Relaxed structures: CsHg

The crystal structure of CsHg was changed from P-1 to CsCl type or CuPt type. The composition was held, and the atoms and the lattice relaxed within each structure's symmetry.

CsHg (P-1), relaxed in r2SCAN (our DFT code):
{"group": "P-1", "cell": {"a": 7.29, "b": 7.592, "c": 7.685, "alpha": 107.84, "beta": 103.81, "gamma": 92.01}, "sites": [["Cs", "2i", 0.1896, 0.2859, 0.1381], ["Cs", "2i", 0.2572, 0.8393, 0.5526], ["Hg", "2i", 0.3127, 0.3948, 0.7147], ["Hg", "2i", 0.3639, 0.7437, 0.0538]]}

CsHg (P-1), relaxed in PBEsol (our DFT code):
{"group": "P-1", "cell": {"a": 7.162, "b": 7.386, "c": 7.52, "alpha": 107.13, "beta": 103.71, "gamma": 92.65}, "sites": [["Cs", "2i", 0.1867, 0.2856, 0.1364], ["Cs", "2i", 0.2563, 0.8402, 0.5478], ["Hg", "2i", 0.316, 0.3962, 0.7137], ["Hg", "2i", 0.3685, 0.7509, 0.0501]]}

CsHg (P-1), relaxed in vdW-DF3-opt2 (Quantum ESPRESSO):
{"group": "P-1", "cell": {"a": 7.174, "b": 7.426, "c": 7.558, "alpha": 107.3, "beta": 103.36, "gamma": 92.63}, "sites": [["Cs", "2i", 0.1887, 0.2866, 0.1358], ["Cs", "2i", 0.2543, 0.8406, 0.5481], ["Hg", "2i", 0.309, 0.3933, 0.706], ["Hg", "2i", 0.364, 0.7577, 0.0534]]}

CsHg (P-1), relaxed in r2SCAN+rVV10+SOC (our DFT code):
{"group": "P-1", "cell": {"a": 7.008, "b": 7.317, "c": 7.488, "alpha": 107.18, "beta": 102.93, "gamma": 91.8}, "sites": [["Cs", "2i", 0.1878, 0.2858, 0.147], ["Cs", "2i", 0.2536, 0.8391, 0.5474], ["Hg", "2i", 0.3098, 0.3967, 0.7189], ["Hg", "2i", 0.3664, 0.7529, 0.0539]]}

CsHg (P-1), relaxed in HSE06 (our DFT code):
{"group": "P-1", "cell": {"a": 7.508, "b": 7.829, "c": 7.866, "alpha": 108.06, "beta": 104.17, "gamma": 92.4}, "sites": [["Cs", "2i", 0.1903, 0.2899, 0.1314], ["Cs", "2i", 0.2602, 0.843, 0.5571], ["Hg", "2i", 0.3202, 0.3968, 0.7114], ["Hg", "2i", 0.3627, 0.7395, 0.0528]]}

CsHg (P-1), relaxed in HISS+SOC (our DFT code):
{"group": "P-1", "cell": {"a": 7.319, "b": 7.662, "c": 7.743, "alpha": 107.86, "beta": 103.69, "gamma": 91.61}, "sites": [["Cs", "2i", 0.1896, 0.2883, 0.1387], ["Cs", "2i", 0.2594, 0.8415, 0.5542], ["Hg", "2i", 0.3188, 0.398, 0.7201], ["Hg", "2i", 0.3648, 0.7416, 0.0525]]}

CsHg (P-1), relaxed in optB88-vdW (CP2K):
{"group": "P-1", "cell": {"a": 7.286, "b": 7.593, "c": 7.726, "alpha": 107.74, "beta": 103.13, "gamma": 92.14}, "sites": [["Cs", "2i", 0.189, 0.2879, 0.1363], ["Cs", "2i", 0.2552, 0.8415, 0.5514], ["Hg", "2i", 0.3077, 0.3937, 0.7052], ["Hg", "2i", 0.3613, 0.757, 0.0559]]}

CsHg (Pm-3m), relaxed in r2SCAN (our DFT code):
{"group": "Pm-3m", "cell": {"a": 4.522}, "sites": [["Cs", "1a", 0, 0, 0], ["Hg", "1b", 0.5, 0.5, 0.5]]}

CsHg (Pm-3m), relaxed in PBEsol (our DFT code):
{"group": "Pm-3m", "cell": {"a": 4.412}, "sites": [["Cs", "1a", 0, 0, 0], ["Hg", "1b", 0.5, 0.5, 0.5]]}

CsHg (Pm-3m), relaxed in vdW-DF3-opt2 (Quantum ESPRESSO):
{"group": "Pm-3m", "cell": {"a": 4.454}, "sites": [["Cs", "1a", 0, 0, 0], ["Hg", "1b", 0.5, 0.5, 0.5]]}

CsHg (Pm-3m), relaxed in r2SCAN+rVV10+SOC (our DFT code):
{"group": "Pm-3m", "cell": {"a": 4.398}, "sites": [["Cs", "1a", 0, 0, 0], ["Hg", "1b", 0.5, 0.5, 0.5]]}

CsHg (Pm-3m), relaxed in HSE06 (our DFT code):
{"group": "Pm-3m", "cell": {"a": 4.699}, "sites": [["Cs", "1a", 0, 0, 0], ["Hg", "1b", 0.5, 0.5, 0.5]]}

CsHg (Pm-3m), relaxed in HISS+SOC (our DFT code):
{"group": "Pm-3m", "cell": {"a": 4.581}, "sites": [["Cs", "1a", 0, 0, 0], ["Hg", "1b", 0.5, 0.5, 0.5]]}

CsHg (Pm-3m), relaxed in optB88-vdW (CP2K):
{"group": "Pm-3m", "cell": {"a": 4.548}, "sites": [["Cs", "1a", 0, 0, 0], ["Hg", "1b", 0.5, 0.5, 0.5]]}
